Relaxed structures: Be2ZnTe3

One point defect at a time was put into Be2ZnTe3: Zn-on-Be antisite (site 1 of 2); Be vacancy (site 2 of 2); Be-on-Zn antisite. The perfect cell has 36 atoms. Its lattice was held, and the atoms relaxed.

Be2ZnTe3 (Cc), relaxed in r2SCAN:
{"group": "Cc", "cell": {"a": 7.106, "b": 12.333, "c": 7.098, "beta": 109.23}, "sites": [["Be", "4a", 0.4983, 0.2462, 0.9984], ["Be", "4a", 0.4995, 0.0832, 0.4989], ["Te", "4a", 0.3628, 0.4069, 0.1098], ["Te", "4a", 0.3668, 0.24, 0.6294], ["Te", "4a", 0.3914, 0.0819, 0.131], ["Zn", "4a", 0.4996, 0.4143, 0.4998]]}

A neutral Zn-on-Be antisite (site 1 of 2) in Be2ZnTe3 (Cc), 36-atom cell, relaxed in r2SCAN:
36
Lattice="1.2174 -6.1665 6.7021 1.2174 6.1665 6.7021 -9.4419 0 6.7053" pbc="T T T"
Te 0.064 1.15 2.628
Zn -1.166 -1.057 3.347
Te -4.75 1.122 5.767
Te -1.1 3.208 5.83
Te -1.101 -1.156 5.951
Zn 1.201 -5.103 6.723
Be -2.3 -3.147 6.691
Zn -5.875 -1.021 6.722
Be 1.211 -1.027 6.705
Zn -2.308 1.052 6.685
Be 1.187 3.031 6.724
Te -2.251 -3.194 9.158
Te 1.117 -1.012 9.16
Te -5.802 2.955 9.19
Te 1.295 2.96 9.194
Te -2.423 5.158 9.177
Te -5.987 -1.007 9.326
Te -2.263 1.131 9.29
Be -3.493 -5.119 10.026
Be -3.479 3.109 10.031
Be -7.062 -3.052 10.109
Be 0.054 -3.035 10.058
Zn -3.48 -1.059 10.082
Be -7.065 1.046 10.105
Be 0.052 1.022 10.054
Te -0.035 1 12.52
Te -3.357 3.103 12.482
Te -6.98 -2.971 12.569
Te -7.161 1.024 12.556
Te -7.117 5.012 12.631
Te -3.432 -1.136 12.69
Be -4.658 -3.103 13.421
Be -1.114 -1.025 13.422
Zn -4.68 1.048 13.416
Te -4.611 1.155 16.027
Zn -5.847 -1.06 16.729

A neutral Zn-on-Be antisite (site 1 of 2) in Be2ZnTe3 (Cc), 36-atom cell, relaxed in PBEsol:
36
Lattice="1.2065 -6.1113 6.6421 1.2065 6.1113 6.6421 -9.3568 0 6.645" pbc="T T T"
Te 0.065 1.145 2.61
Zn -1.155 -1.048 3.315
Te -4.709 1.116 5.71
Te -1.088 3.184 5.775
Te -1.088 -1.152 5.9
Be -2.279 -3.121 6.632
Be 1.203 -1.017 6.645
Zn -2.286 1.042 6.623
Zn 1.19 -5.057 6.664
Zn -5.82 -1.011 6.663
Be 1.173 3 6.667
Te -2.227 -3.17 9.073
Te 1.103 -1.002 9.074
Te -5.747 2.923 9.106
Te 1.286 2.929 9.11
Te -2.404 5.113 9.092
Te -5.938 -0.997 9.247
Te -2.241 1.125 9.209
Be -3.459 -5.074 9.933
Be -3.449 3.084 9.939
Be -7.002 -3.024 10.02
Be 0.051 -3.004 9.969
Zn -3.447 -1.051 9.992
Be -7 1.039 10.016
Be 0.054 1.011 9.965
Te -7.101 1.015 12.442
Te -0.038 0.989 12.405
Te -3.321 3.075 12.366
Te -6.914 -2.94 12.456
Te -7.056 4.961 12.519
Te -3.399 -1.13 12.582
Be -4.619 -3.077 13.302
Be -1.101 -1.015 13.303
Zn -4.639 1.04 13.295
Te -4.568 1.15 15.887
Zn -5.794 -1.051 16.575

A neutral Be vacancy (site 2 of 2) in Be2ZnTe3 (Cc), 36-atom cell, spin-polarized, relaxed in r2SCAN:
35
Lattice="1.2174 -6.1665 6.7021 1.2174 6.1665 6.7021 -9.4419 0 6.7053" pbc="T T T"
Te 0.061 1.141 2.618
Zn -1.141 -1.096 3.333
Te -4.813 1.02 5.826
Te -1.109 3.201 5.819
Te -1.083 -1.155 5.961
Be -2.325 -3.128 6.708
Be -5.891 -1.017 6.735
Zn -2.335 1.041 6.694
Be 1.2 3.028 6.715
Te 1.268 2.94 9.142
Te -2.266 -3.204 9.182
Te -5.994 -1.009 9.177
Te 1.136 -1.016 9.187
Te -5.795 2.961 9.21
Te -2.429 5.153 9.176
Te -2.282 1.143 9.312
Zn -3.547 -1.063 10.045
Be 0.058 1.031 10.046
Be -3.535 -5.139 10.052
Be 0.05 -3.04 10.05
Be -7.05 1.007 10.062
Be -3.489 3.126 10.081
Te -6.934 -2.952 12.548
Te -7.143 1.008 12.532
Te -0.025 1.016 12.523
Te -3.423 3.208 12.551
Te -3.437 -1.147 12.668
Te -7.001 5.017 12.674
Zn -8.182 -5.069 13.391
Be -4.683 -3.121 13.442
Be -8.185 -1.056 13.417
Be -1.114 -1.018 13.408
Zn -4.669 1.055 13.452
Te -4.634 1.189 16.046
Zn -5.808 -1.02 16.753

A neutral Be vacancy (site 2 of 2) in Be2ZnTe3 (Cc), 36-atom cell, spin-polarized, relaxed in PBEsol (doubtful):
35
Lattice="1.2065 -6.1113 6.6421 1.2065 6.1113 6.6421 -9.3568 0 6.645" pbc="T T T"
Te 0.063 1.136 2.593
Zn -1.128 -1.094 3.288
Te -4.779 1.006 5.777
Te -1.097 3.175 5.763
Te -1.068 -1.153 5.902
Be -2.305 -3.103 6.649
Zn -2.313 1.028 6.631
Be -5.843 -1.013 6.691
Be 1.183 3 6.662
Te -2.25 -3.178 9.101
Te -5.977 -1.034 9.117
Te 1.128 -1.009 9.093
Te -5.743 2.924 9.128
Te 1.319 2.913 9.068
Te -2.414 5.108 9.09
Te -2.25 1.138 9.231
Be 0.074 1.024 9.949
Be -3.515 -5.092 9.968
Be 0.046 -3.009 9.958
Zn -3.529 -1.047 9.955
Be -6.985 0.996 9.974
Be -3.46 3.099 9.993
Te -6.861 -2.92 12.378
Te -7.082 1 12.422
Te -0.023 1.006 12.403
Te -3.393 3.181 12.443
Te -3.41 -1.141 12.562
Te -6.937 4.968 12.56
Zn -8.099 -5.014 13.262
Be -4.647 -3.097 13.327
Be -8.104 -1.048 13.287
Be -1.102 -1.008 13.288
Zn -4.629 1.045 13.355
Te -4.624 1.228 15.934
Zn -5.745 -1.007 16.593

A neutral Be-on-Zn antisite in Be2ZnTe3 (Cc), 36-atom cell, relaxed in r2SCAN:
36
Lattice="1.2174 -6.1665 6.7021 1.2174 6.1665 6.7021 -9.4419 0 6.7053" pbc="T T T"
Te 0.081 1.148 2.642
Zn -1.165 -1.056 3.358
Te -4.828 1.013 5.803
Te -1.092 3.21 5.84
Te -1.106 -1.15 5.971
Be -2.348 -3.137 6.727
Be -5.892 -1.046 6.705
Zn -2.346 1.057 6.69
Te -2.259 -3.199 9.206
Te -5.976 -1.011 9.172
Te 1.129 -1.015 9.171
Te -5.806 2.958 9.182
Te 1.296 2.963 9.18
Te -2.431 5.143 9.197
Te -2.272 1.145 9.311
Be -3.522 -5.143 10.033
Be -7.041 -3.052 10.028
Be 0.06 -3.038 10.072
Zn -3.508 -1.046 10.087
Be -7.028 1.025 10.09
Be 0.051 1.024 10.061
Be -3.505 3.106 10.09
Te -6.974 -2.973 12.516
Te -0.038 1.012 12.541
Te -7.021 1.013 12.574
Te -3.484 3.102 12.584
Te -3.502 -1.035 12.715
Te -6.993 5.029 12.651
Zn -8.216 -5.108 13.428
Be -4.668 -3.102 13.409
Be -8.2 -1.02 13.406
Be -1.143 -1.014 13.426
Be -4.666 1.061 13.419
Be -8.194 3.032 13.41
Te -4.61 1.146 15.882
Zn -5.825 -1.042 16.73

A neutral Be-on-Zn antisite in Be2ZnTe3 (Cc), 36-atom cell, relaxed in PBEsol:
36
Lattice="1.2065 -6.1113 6.6421 1.2065 6.1113 6.6421 -9.3568 0 6.645" pbc="T T T"
Te 0.083 1.143 2.624
Zn -1.155 -1.048 3.327
Te -4.79 1.004 5.747
Te -1.079 3.187 5.787
Te -1.094 -1.145 5.921
Be -5.836 -1.036 6.645
Zn -2.326 1.048 6.628
Be -2.33 -3.111 6.668
Te -2.237 -3.175 9.122
Te -5.926 -1.001 9.087
Te 1.115 -1.005 9.086
Te -5.75 2.926 9.098
Te 1.287 2.932 9.095
Te -2.414 5.097 9.113
Te -2.25 1.139 9.231
Be -3.49 -5.098 9.942
Be -6.978 -3.024 9.939
Be 0.057 -3.008 9.983
Zn -3.476 -1.037 9.997
Be -6.962 1.015 10.003
Be 0.054 1.014 9.973
Be -3.475 3.082 10.003
Te -6.909 -2.942 12.401
Te -0.042 1.002 12.427
Te -6.956 1.004 12.461
Te -3.452 3.074 12.472
Te -6.928 4.979 12.54
Te -3.472 -1.026 12.607
Zn -8.142 -5.061 13.308
Be -4.626 -3.076 13.289
Be -8.123 -1.009 13.285
Be -1.132 -1.005 13.307
Be -4.624 1.052 13.296
Be -8.122 3.001 13.288
Te -4.566 1.14 15.737
Zn -5.771 -1.032 16.579
